Relaxed structures: ZrSi2

In ZrSi2, every Zr atom was replaced by Sc, Ti or Ta. Each began in the structure of ZrSi2, and the atoms and the lattice relaxed within its symmetry.

ZrSi2 (Cmcm), relaxed in r2SCAN-L (VASP):
{"group": "Cmcm", "cell": {"a": 3.687, "b": 14.943, "c": 3.661}, "sites": [["Si", "4c", 0, 0.2503, 0.75], ["Si", "4c", 0, 0.449, 0.25], ["Zr", "4c", 0, 0.1064, 0.25]]}

ScSi2 (Cmcm), relaxed in r2SCAN (our DFT code):
{"group": "Cmcm", "cell": {"a": 3.748, "b": 14.687, "c": 3.666}, "sites": [["Sc", "4c", 0, 0.1029, 0.75], ["Si", "4c", 0, 0.2507, 0.25], ["Si", "4c", 0, 0.4493, 0.75]]}

ScSi2 (Cmcm), relaxed in r2SCAN+SOC (our DFT code):
{"group": "Cmcm", "cell": {"a": 3.748, "b": 14.687, "c": 3.666}, "sites": [["Sc", "4c", 0, 0.1029, 0.75], ["Si", "4c", 0, 0.2507, 0.25], ["Si", "4c", 0, 0.4493, 0.75]]}

TiSi2 (Cmcm), relaxed in r2SCAN+SOC (our DFT code):
{"group": "Cmcm", "cell": {"a": 3.528, "b": 13.515, "c": 3.564}, "sites": [["Si", "4c", 0, 0.2497, 0.25], ["Si", "4c", 0, 0.4417, 0.75], ["Ti", "4c", 0, 0.1031, 0.75]]}

TiSi2 (Cmcm), relaxed in HSE12s+SOC (our DFT code):
{"group": "Cmcm", "cell": {"a": 3.513, "b": 13.408, "c": 3.55}, "sites": [["Si", "4c", 0, 0.2497, 0.75], ["Si", "4c", 0, 0.4405, 0.25], ["Ti", "4c", 0, 0.1029, 0.25]]}

TaSi2 (Cmcm), relaxed in LDA (Quantum ESPRESSO):
{"group": "Cmcm", "cell": {"a": 3.509, "b": 13.976, "c": 3.537}, "sites": [["Si", "4c", 0, 0.2496, 0.75], ["Si", "4c", 0, 0.4419, 0.25], ["Ta", "4c", 0, 0.1098, 0.25]]}

TaSi2 (Cmcm), relaxed in r2SCAN+SOC (our DFT code):
{"group": "Cmcm", "cell": {"a": 3.535, "b": 14.214, "c": 3.559}, "sites": [["Si", "4c", 0, 0.2497, 0.25], ["Si", "4c", 0, 0.4429, 0.75], ["Ta", "4c", 0, 0.1111, 0.75]]}

TaSi2 (Cmcm), relaxed in r2SCAN-L (VASP):
{"group": "Cmcm", "cell": {"a": 3.538, "b": 14.384, "c": 3.551}, "sites": [["Si", "4c", 0, 0.2499, 0.75], ["Si", "4c", 0, 0.4438, 0.25], ["Ta", "4c", 0, 0.1122, 0.25]]}

TiSi2 (Cmcm), held on the lattice of ZrSi2, relaxed in r2SCAN (our DFT code):
{"group": "Cmcm", "cell": {"a": 3.69, "b": 14.863, "c": 3.665}, "sites": [["Si", "4c", 0, 0.2502, 0.25], ["Si", "4c", 0, 0.446, 0.75], ["Ti", "4c", 0, 0.1085, 0.75]]}

TiSi2 (Cmcm), held on the lattice of ZrSi2, relaxed in PBEsol (our DFT code):
{"group": "Cmcm", "cell": {"a": 3.676, "b": 14.574, "c": 3.654}, "sites": [["Si", "4c", 0, 0.2501, 0.25], ["Si", "4c", 0, 0.4438, 0.75], ["Ti", "4c", 0, 0.1069, 0.75]]}

TiSi2 (Cmcm), held on the lattice of ZrSi2, relaxed in r2SCAN+SOC (our DFT code):
{"group": "Cmcm", "cell": {"a": 3.69, "b": 14.863, "c": 3.665}, "sites": [["Si", "4c", 0, 0.2502, 0.75], ["Si", "4c", 0, 0.446, 0.25], ["Ti", "4c", 0, 0.1085, 0.25]]}

TiSi2 (Cmcm), held on the lattice of ZrSi2, relaxed in HSE06 (our DFT code):
{"group": "Cmcm", "cell": {"a": 3.682, "b": 14.728, "c": 3.659}, "sites": [["Si", "4c", 0, 0.2503, 0.25], ["Si", "4c", 0, 0.4443, 0.75], ["Ti", "4c", 0, 0.1081, 0.75]]}

TiSi2 (Cmcm), held on the lattice of ZrSi2, relaxed in HSE12s+SOC (our DFT code):
{"group": "Cmcm", "cell": {"a": 3.682, "b": 14.726, "c": 3.657}, "sites": [["Si", "4c", 0, 0.2503, 0.25], ["Si", "4c", 0, 0.4442, 0.75], ["Ti", "4c", 0, 0.1081, 0.75]]}
